Ta2VTiSi4 (Pmm2)

This crystal was derived from Ta2WTiSi4 (Pmm2; itself made from TiSi by substitution) by replacing W by V.

Method
Structure relaxed by r2SCAN in the program VASP. Relaxed separately: PBEsol (VASP) and the machine-learned potential PET-OMAD-S.

Computing times, on virtual CPUs of a shared Intel Xeon server
Method | k-points | One run
r2SCAN (VASP) | 13×5×7 | not given
r2SCAN (GPAW) | 13×5×7 | 4 min on 8 CPUs
PBEsol (VASP) | 13×5×7 | not given
LAK (VASP) | 13×5×7 | not given
PET-OMAD-S | n/a | under 1 s on 1 CPU
One run is the wall time to compute the 8-atom cell from scratch, at fixed geometry with those k-points, plus any analysis of its bands, orbitals and charges, which differs between methods.

The density of states is a broadened average over interpolated bands, and can be 20% or more from the value at the Fermi level itself. The k-mesh alone can make changes of about 3% in the density of states, so its trend here is hardly resolved.

Structure
The crystal is orthorhombic, Pmm2 (No. 25), with a = 3.031 Å, b = 8.037 Å, c = 4.891 Å. Its sites are Si 2g (0, 0.258, 0.607), 2h (1/2, 0.253, 0.147); Ti 1c (1/2, 0, 0.479); Ta 1b (0, 1/2, 0.971), 1a (0, 0, 0.970); V 1d (1/2, 1/2, 0.477).

Properties
Formation energy (eV/atom): r2SCAN gives −0.319, PBEsol gives −0.417, PET-OMAD-S gives −0.418
Volume per atom (Å³): r2SCAN gives 14.89, PBEsol gives 14.68, PET-OMAD-S gives 14.63
Bulk modulus (GPa): PET-OMAD-S gives 173
Density of states at E_F (states/eV per atom): r2SCAN gives 0.40, PBEsol gives 0.43

It has no band gap in r2SCAN, and the states at the Fermi level are mainly V d, Ta d and Ti d.

Stability
At 0 K, PET-OMAD-S finds no imaginary vibration in a supercell of 64 atoms.